Relaxed structures: Al4As3Sb

One point defect at a time was put into Al4As3Sb: Al vacancy (site 2 of 5); Sb vacancy. The perfect cell has 48 atoms. Its lattice was held, and the atoms relaxed.

Al4As3Sb (Amm2), relaxed in r2SCAN+rVV10:
{"group": "Amm2", "cell": {"a": 4.097, "b": 16.36, "c": 11.566}, "sites": [["Al", "2b", 0.5, 0, 0.384], ["Al", "2b", 0.5, 0, 0.8559], ["Al", "4d", 0, 0.1219, 0.1381], ["Al", "4d", 0, 0.1279, 0.6216], ["Al", "4e", 0.5, 0.2441, 0.3704], ["As", "2a", 0, 0, 0.2638], ["As", "2a", 0, 0, 0.7362], ["As", "4d", 0, 0.2495, 0.2501], ["As", "4e", 0.5, 0.1256, 0.501], ["Sb", "4e", 0.5, 0.1242, 0.9989]]}

A neutral Al vacancy (site 2 of 5) in Al4As3Sb (Amm2), 48-atom cell, relaxed in r2SCAN:
{"group": "Amm2", "cell": {"a": 12.317, "b": 16.395, "c": 11.606}, "sites": [["Al", "2b", 0.5, 0, 0.3877], ["Al", "4c", 0.1636, 0, 0.3863], ["Al", "4c", 0.1723, 0, 0.851], ["Al", "4d", 0, 0.1229, 0.1373], ["Al", "4d", 0, 0.1273, 0.6221], ["Al", "4e", 0.5, 0.2453, 0.8669], ["Al", "8f", 0.1675, 0.2435, 0.37], ["Al", "8f", 0.3332, 0.1234, 0.6224], ["Al", "8f", 0.3369, 0.1194, 0.1412], ["As", "2a", 0, 0, 0.2613], ["As", "2a", 0, 0, 0.7382], ["As", "4c", 0.3317, 0, 0.2699], ["As", "4c", 0.3423, 0, 0.7416], ["As", "4d", 0, 0.2499, 0.2501], ["As", "4e", 0.5, 0.1326, 0.5], ["As", "8f", 0.1659, 0.1258, 0.501], ["As", "8f", 0.3342, 0.249, 0.7472], ["Sb", "4e", 0.5, 0.0946, 0.9935], ["Sb", "8f", 0.1694, 0.1237, 0.9982]]}

A neutral Al vacancy (site 2 of 5) in Al4As3Sb (Amm2), 48-atom cell, relaxed in PBEsol:
{"group": "Amm2", "cell": {"a": 12.306, "b": 16.379, "c": 11.578}, "sites": [["Al", "2b", 0.5, 0, 0.3882], ["Al", "4c", 0.164, 0, 0.3858], ["Al", "4c", 0.1734, 0, 0.8491], ["Al", "4d", 0, 0.1231, 0.1367], ["Al", "4d", 0, 0.1272, 0.6222], ["Al", "4e", 0.5, 0.2456, 0.8679], ["Al", "8f", 0.1682, 0.2432, 0.3701], ["Al", "8f", 0.3338, 0.1221, 0.6244], ["Al", "8f", 0.3388, 0.1196, 0.1392], ["As", "2a", 0, 0, 0.2608], ["As", "2a", 0, 0, 0.7383], ["As", "4c", 0.3324, 0, 0.2687], ["As", "4c", 0.3488, 0, 0.7482], ["As", "4d", 0, 0.2498, 0.2506], ["As", "4e", 0.5, 0.1322, 0.501], ["As", "8f", 0.1668, 0.1254, 0.5018], ["As", "8f", 0.3346, 0.2489, 0.7468], ["Sb", "4e", 0.5, 0.0944, 0.9884], ["Sb", "8f", 0.1698, 0.1234, 0.9977]]}

A neutral Al vacancy (site 2 of 5) in Al4As3Sb (Amm2), 48-atom cell, relaxed in r2SCAN+rVV10:
{"group": "Amm2", "cell": {"a": 12.29, "b": 16.36, "c": 11.566}, "sites": [["Al", "2b", 0.5, 0, 0.3881], ["Al", "4c", 0.1636, 0, 0.3864], ["Al", "4c", 0.1728, 0, 0.8504], ["Al", "4d", 0, 0.1229, 0.1373], ["Al", "4d", 0, 0.1273, 0.6222], ["Al", "4e", 0.5, 0.245, 0.867], ["Al", "8f", 0.1676, 0.2434, 0.37], ["Al", "8f", 0.3335, 0.1232, 0.6227], ["Al", "8f", 0.3374, 0.1194, 0.1409], ["As", "2a", 0, 0, 0.2613], ["As", "2a", 0, 0, 0.7383], ["As", "4c", 0.3318, 0, 0.2699], ["As", "4c", 0.3441, 0, 0.7428], ["As", "4d", 0, 0.2499, 0.2502], ["As", "4e", 0.5, 0.1328, 0.5], ["As", "8f", 0.1661, 0.1257, 0.5013], ["As", "8f", 0.3343, 0.2489, 0.7471], ["Sb", "4e", 0.5, 0.0942, 0.9921], ["Sb", "8f", 0.1695, 0.1237, 0.998]]}

A neutral Sb vacancy in Al4As3Sb (Amm2), 48-atom cell, relaxed in r2SCAN:
47
Lattice="0 8.1973 5.8031 0 -8.1973 5.8031 12.3171 0 0" pbc="T T T"
Al 4.106 1.988 1.546
Al 4.106 -2.057 1.594
Al 8.257 -1.988 1.613
Al 12.272 -1.988 1.613
Al 8.738 2.001 1.593
Al 11.791 2.001 1.593
As 8.261 4.086 2.899
As 12.268 4.086 2.899
As 4.106 -4.123 2.96
As 4.106 -0.019 3.01
As 8.253 0.007 3.059
As 12.275 0.007 3.059
Al 10.264 -4.417 4.274
Al 2.019 -4.031 4.337
Al 6.192 -4.031 4.337
Al 2.05 3.973 4.254
Al 6.162 3.973 4.254
Al 10.264 4.146 4.348
Al 2.054 0.006 4.418
Al 6.157 0.006 4.418
Al 10.264 -0.109 4.486
Sb 10.264 6.45 5.75
As 10.264 -2.289 5.772
As 2.028 -2.037 5.819
As 6.183 -2.037 5.819
As 2.075 2.05 5.788
As 6.136 2.05 5.788
As 10.264 2.074 5.787
Sb 2.027 6.124 5.788
Sb 6.184 6.124 5.788
Sb 1.81 -6.169 5.882
Sb 6.402 -6.169 5.882
Al 4.106 -2.063 7.211
Al 8.259 -2.103 7.23
Al 12.269 -2.103 7.23
Al 0.017 2.09 7.174
Al 4.106 2.086 7.231
Al 8.195 2.09 7.174
As 4.106 0.013 8.604
As 8.242 0.039 8.558
As 12.287 0.039 8.558
As 4.106 -4.114 8.658
As 8.216 4.074 8.689
As 12.313 4.074 8.689
Al 2.014 0.023 9.968
Al 6.198 0.023 9.968
Al 10.264 0.503 9.981

A neutral Sb vacancy in Al4As3Sb (Amm2), 48-atom cell, relaxed in PBEsol:
47
Lattice="0 8.1896 5.7891 0 -8.1896 5.7891 12.3062 0 0" pbc="T T T"
Al 4.102 1.982 1.533
Al 4.102 -2.066 1.584
Al 8.264 -1.988 1.61
Al 12.246 -1.988 1.61
Al 8.765 1.996 1.573
Al 11.745 1.996 1.573
As 8.257 4.076 2.884
As 12.254 4.076 2.884
As 4.102 -4.124 2.963
As 4.102 -0.024 2.995
As 8.248 0.014 3.047
As 12.262 0.014 3.047
Al 2.048 3.964 4.236
Al 6.157 3.964 4.236
Al 10.255 -4.485 4.285
Al 2.011 -4.029 4.33
Al 6.193 -4.029 4.33
Al 10.255 4.157 4.341
Al 2.053 0.007 4.404
Al 6.151 0.007 4.404
Al 10.255 -0.119 4.48
As 10.255 -2.316 5.745
Sb 10.255 6.485 5.718
As 2.019 -2.031 5.808
As 6.185 -2.031 5.808
As 2.076 2.048 5.774
As 6.128 2.048 5.774
As 10.255 2.075 5.769
Sb 2.017 6.112 5.773
Sb 6.188 6.112 5.773
Sb 1.789 -6.165 5.877
Sb 6.415 -6.165 5.877
Al 4.102 -2.056 7.19
Al 8.264 -2.098 7.216
Al 12.246 -2.098 7.216
Al 0.016 2.088 7.157
Al 4.102 2.084 7.219
Al 8.188 2.088 7.157
As 8.25 0.043 8.547
As 12.261 0.043 8.547
As 4.102 -4.109 8.628
As 4.102 0.012 8.59
As 8.217 4.066 8.673
As 12.294 4.066 8.673
Al 2.005 0.025 9.944
Al 6.2 0.025 9.944
Al 10.255 0.594 9.986

A neutral Sb vacancy in Al4As3Sb (Amm2), 48-atom cell, relaxed in r2SCAN+rVV10:
47
Lattice="0 8.1801 5.7831 0 -8.1801 5.7831 12.2897 0 0" pbc="T T T"
Al 4.097 1.981 1.538
Al 4.097 -2.056 1.588
Al 8.24 -1.984 1.609
Al 12.242 -1.984 1.609
Al 8.735 1.996 1.582
Al 11.748 1.996 1.582
As 8.244 4.075 2.887
As 12.239 4.075 2.887
As 4.097 -4.116 2.954
As 4.097 -0.021 2.999
As 8.236 0.01 3.048
As 12.247 0.01 3.048
Al 2.045 3.963 4.235
Al 6.148 3.963 4.235
Al 10.241 -4.423 4.265
Al 2.013 -4.023 4.324
Al 6.18 -4.023 4.324
Al 10.241 4.143 4.336
Al 2.05 0.007 4.402
Al 6.143 0.007 4.402
Al 10.241 -0.113 4.474
Sb 10.241 6.449 5.727
As 10.241 -2.292 5.751
As 2.022 -2.031 5.8
As 6.171 -2.031 5.8
As 2.072 2.046 5.768
As 6.121 2.046 5.768
As 10.241 2.07 5.766
Sb 2.021 6.108 5.767
Sb 6.172 6.108 5.767
Sb 1.799 -6.158 5.865
Sb 6.394 -6.158 5.865
Al 0.017 2.087 7.147
Al 8.176 2.087 7.147
Al 4.097 -2.058 7.185
Al 8.243 -2.098 7.207
Al 12.24 -2.098 7.207
Al 4.097 2.082 7.208
As 8.227 0.04 8.529
As 12.256 0.04 8.529
As 4.097 -4.105 8.624
As 4.097 0.013 8.574
As 8.199 4.064 8.66
As 12.284 4.064 8.66
Al 2.008 0.023 9.932
Al 6.185 0.023 9.932
Al 10.241 0.523 9.952
